Crystal record: ZrTiNb2N4 (I-4m2)

The starting structure is that of TiN (Fm-3m), with 1/2 of the Ti replaced by Nb and 1/4 of the Ti replaced by Zr in one ordered arrangement.

We optimised the atoms and lattice with plane-wave r2SCAN in our DFT code, keeping the symmetry. For comparison we relaxed it with PBEsol (our DFT code) and the machine-learned potential PET-MAD-S 1.6.

Computing times, on virtual CPUs of a shared Intel Xeon (Granite Rapids) server
Method | k-points | One run
r2SCAN (our DFT code) | 12×12×12 | 2.8 min on 2 CPUs
r2SCAN (VASP) | 12×12×12 | not given
PBEsol (our DFT code) | 12×12×12 | 2.3 min on 1 CPU
SCAN (VASP) | 12×12×12 | not given
PET-MAD-S 1.6 | n/a | under 1 s on 1 CPU
One run is the wall time to compute the 8-atom cell from scratch, at fixed geometry with those k-points, plus any analysis of its bands, orbitals and charges, which differs between methods.

The density of states is a broadened average over interpolated bands, and can be 20% or more from the value at the Fermi level itself.

The crystal is tetragonal (I-4m2). Its primitive cell in JSON:
{"lattice_angstrom": [[-2.2118, 2.2118, 4.4094], [2.2118, -2.2118, 4.4094], [2.2118, 2.2118, -4.4094]], "species": ["N", "N", "N", "N", "Ti", "Zr", "Nb", "Nb"], "fractional": [[0.7561, 0.7561, 0.0], [0.2439, 0.2439, 0.0], [0.5016, 0.0016, 0.5], [0.9984, 0.4984, 0.5], [0.0, 0.0, 0.0], [0.25, 0.75, 0.5], [0.5, 0.5, 0.0], [0.75, 0.25, 0.5]]}

At 0 K, PBEsol finds an imaginary vibration in a supercell of 216 atoms, which may only come from too few k-points.

Property | Method and value
Formation energy (eV/atom) | r2SCAN gives −1.512, PBEsol gives −1.530, PET-MAD-S 1.6 gives −1.534
Volume per atom (Å³) | r2SCAN gives 10.79, PBEsol gives 10.56, PET-MAD-S 1.6 gives 10.86
Bulk modulus (GPa) | PBEsol gives 307
Density of states at E_F (states/eV per atom) | r2SCAN gives 0.45, PBEsol gives 0.44
Shear modulus (GPa) | PBEsol gives 160
Debye temperature from elasticity (K) | PBEsol gives 698

It has no band gap in r2SCAN, and the states at the Fermi level are mainly Nb d and Ti d.